Relaxed structures: RhNi3

The outermost plane of Ni on both faces of a (100) film of RhNi3 was replaced by Fe, Co or Pd. The film has 16 atoms in its cell. They relaxed, at the in-plane lattice that an earlier step gave it.

A (100) film of RhNi3, about 8 Å thick ({0001} on the underlying hexagonal axes), spin-polarized, relaxed in PBEsol:
16
Lattice="5.0446 0 0 0 4.3837 0 0 0 19.1457" pbc="T T F"
Ni 1.258 1.475 6.537
Ni 3.786 1.475 6.537
Ni 0 3.639 6.535
Rh 2.522 3.677 6.521
Rh 0 0.714 8.545
Ni 2.522 0.762 8.554
Ni 1.263 2.904 8.551
Ni 3.781 2.904 8.551
Ni 1.259 1.48 10.595
Ni 3.786 1.48 10.595
Ni 0 3.622 10.592
Rh 2.522 3.669 10.601
Rh 0 0.707 12.624
Ni 2.522 0.744 12.611
Ni 1.264 2.908 12.609
Ni 3.781 2.908 12.609

A (100) film of RhNi3, about 8 Å thick ({0001} on the underlying hexagonal axes), with Fe for the outermost Ni, spin-polarized, relaxed in PBEsol:
16
Lattice="5.0446 0 0 0 4.3837 0 0 0 19.0993" pbc="T T F"
Fe 1.247 1.479 6.458
Fe 3.797 1.479 6.458
Fe 0 3.643 6.458
Rh 2.522 3.675 6.489
Rh 0 0.712 8.498
Ni 2.522 0.77 8.506
Ni 1.262 2.9 8.505
Ni 3.783 2.9 8.505
Ni 1.26 1.484 10.594
Ni 3.784 1.484 10.594
Ni 0 3.614 10.593
Rh 2.522 3.672 10.601
Rh 0 0.708 12.61
Fe 2.522 0.741 12.641
Fe 1.275 2.904 12.641
Fe 3.77 2.904 12.641

A (100) film of RhNi3, about 8 Å thick ({0001} on the underlying hexagonal axes), with Co for the outermost Ni, spin-polarized, relaxed in PBEsol:
16
Lattice="5.0446 0 0 0 4.3837 0 0 0 19.0993" pbc="T T F"
Co 1.246 1.465 6.521
Co 3.798 1.465 6.521
Co 0 3.616 6.526
Rh 2.522 3.665 6.474
Rh 0 0.711 8.525
Ni 2.522 0.766 8.5
Ni 1.256 2.898 8.51
Ni 3.789 2.898 8.51
Ni 1.267 1.485 10.589
Ni 3.778 1.485 10.589
Ni 0 3.618 10.599
Rh 2.522 3.673 10.574
Rh 0 0.719 12.625
Co 2.522 0.768 12.573
Co 1.276 2.919 12.578
Co 3.769 2.919 12.578

A (100) film of RhNi3, about 8 Å thick ({0001} on the underlying hexagonal axes), with Pd for the outermost Ni, spin-polarized, relaxed in PBEsol:
16
Lattice="5.0446 0 0 0 4.3837 0 0 0 19.0993" pbc="T T F"
Pd 0 3.688 6.229
Pd 1.274 1.504 6.292
Pd 3.77 1.504 6.292
Rh 2.522 3.701 6.499
Ni 2.522 0.761 8.547
Ni 1.265 2.911 8.528
Ni 3.78 2.911 8.528
Rh 0 0.714 8.552
Rh 2.522 3.669 10.547
Ni 1.257 1.473 10.572
Ni 3.787 1.473 10.572
Ni 0 3.623 10.553
Rh 0 0.682 12.601
Pd 1.248 2.879 12.807
Pd 3.797 2.879 12.807
Pd 2.522 0.696 12.87
